Trigonal GdNi7Au2Ag2 from first principles

The starting structure is that of Mg2PrNi9 (R-3m), with Pr replaced by Gd, Mg replaced by Ag, and the Ni on one of its sites replaced by Au.

VASP relaxed the atoms and the lattice in PBE+U, with PBE PAW potentials (Ni_pv, Ag, Gd, Au), a 520 eV cutoff, Gaussian smearing of 0.1 eV, U = 6 eV on Gd f and 6×6×6 k-points along the computed cell's own vectors. The spins are collinear and spin–orbit coupling is left out, so no moment has an orbital part. An atom's moment is the part within a sphere round it, so the atoms' moments needn't add up to the cell's. In a test, a search of spin orders like the one below ended with antiparallel spins for three in four known antiferromagnets, and with parallel ones for seven in eight ferromagnets.

Computing times, on virtual CPUs of a shared server
Method | k-points | Work | Runs | Total CPU time
PBE+U (VASP) | 6×6×6 | 1 cell of 12 atoms, relaxed | 4 | 3.5 h
A total includes any relaxation, mostly from another method's geometry, and further runs for band edges, spin states, other properties or references, whose cells and meshes can differ.

The PBE+U formation energy is against the pure elements, each relaxed by the same method, and has no fitted corrections. In a test on known compounds, such values lay typically 0.05 eV per atom from measured enthalpies, and over 0.18 in one case of ten. It doesn't show whether the crystal is stable against other compounds.

The crystal is trigonal (R-3m). Its 12-atom cell in fractional coordinates:
a, b, c = 5.039, 5.039, 8.565 Å; α, β, γ = 90°, 107.11°, 120°
Ni 0.6783 0.0847 0.2719
Ni 0.3217 0.9153 0.7281
Ni 0.6783 0.5936 0.2719
Ni 0.8128 0.4064 0.7281
Ni 0 0.5 0.5
Ni 0.3217 0.4064 0.7281
Ni 0.1872 0.5936 0.2719
Ag 0.7133 0.8566 0.5699
Ag 0.2867 0.1434 0.4301
Gd 0 0 0
Au 0.3311 0.6656 0.9967
Au 0.6689 0.3344 0.0033

Spin moments in μB, in the same order of atoms:
PBE+U: −0.37 −0.37 −0.37 −0.37 −0.48 −0.37 −0.37 0.01 0.01 6.91 −0.01 −0.01

Net spin moment of the 12-atom cell: PBE+U gives 4.66 μB
Formation energy: PBE+U gives −0.075 eV/atom
Volume: PBE+U gives 14.76 Å³ per atom

In PBE+U the state given has antiparallel spins that don't cancel, and no gap or one of under 0.1 eV. Its spins started with sizes of 1.5 μB on Ni and 7 μB on Gd. The crystal was first relaxed from a start with the spin of Gd opposed to those of the 3d metals, and two other patterns of signs were then tried at that geometry. The first state is the one given. The nearest other had parallel spins, with a net moment of 9.29 μB for this cell, and lay 3 meV per atom of Gd or Ni above it. So small a difference leaves the true order open. The relaxation kept the symmetry of the atoms and their starting spins. Any distortions of under 0.02 Å were then averaged out.